Computed properties of YAgSeTe (R-3m)

This crystal was built from LaAgSeTe (R-3m) by replacing La by Y.

How was it computed?
PBEsol: plane-wave DFT (VASP), gave the structure
HSE06: hybrid DFT (VASP), at the PBEsol geometry
MACE-MPA-0+D3(BJ): machine-learned potential, relaxed for itself

Computing times, on virtual CPUs of a shared Intel Xeon server
Method | k-points | One run
PBEsol (VASP) | 6×6×6 | 2.3 min on 2 CPUs
r2SCAN (VASP) | 6×6×6 | 3.5 min on 2 CPUs
r2SCAN0 (VASP) | 3×3×3 | 6 min on 8 CPUs
HSE06 (VASP) | 3×3×3 | 5.7 min on 8 CPUs
MACE-MPA-0+D3(BJ) | n/a | under 1 s on 1 CPU
One run is the wall time to compute the 8-atom cell from scratch, at fixed geometry with those k-points, plus any analysis of its bands, orbitals and charges, which differs between methods.

Spin-orbit coupling is left out of the properties listed below, though the crystal holds Te.

Where are the atoms?
The crystal is trigonal (R-3m). Its primitive cell in extended XYZ format, in Å:
8
Lattice="-2.273 3.937 0 2.273 3.937 0 -2.273 -1.3123 -11.6653" pbc="T T T"
Se 0 2.625 -1.03
Se -2.273 3.937 -10.635
Ag 0 2.625 -5.017
Ag -2.273 3.937 -6.648
Te 0 2.625 -7.817
Te -2.273 3.937 -3.849
Y -2.273 1.312 -9.742
Y 0 5.249 -1.923

What is known of its stability?
At 0 K, MACE-MPA-0+D3(BJ) finds no imaginary vibration in a supercell of 32 atoms.

What does the calculation predict?
Property | PBEsol | HSE06 | MACE-MPA-0+D3(BJ)
Band gap (eV) | 1.45 | 2.27 | n/a
Formation energy (eV/atom) | −1.047 | n/a | −1.065
Volume per atom (Å³) | 26.10 | n/a | 26.48
Bulk modulus (GPa) | n/a | n/a | 55

In PBEsol the gap is indirect; the valence edge is mainly Te p and Se p; the conduction edge is mainly Y d and Y s. r2SCAN0 typically makes a semiconductor's gap 0.7 eV too wide. The hybrid r2SCAN0 in the program VASP disagrees on the band gap, giving 3.25 eV.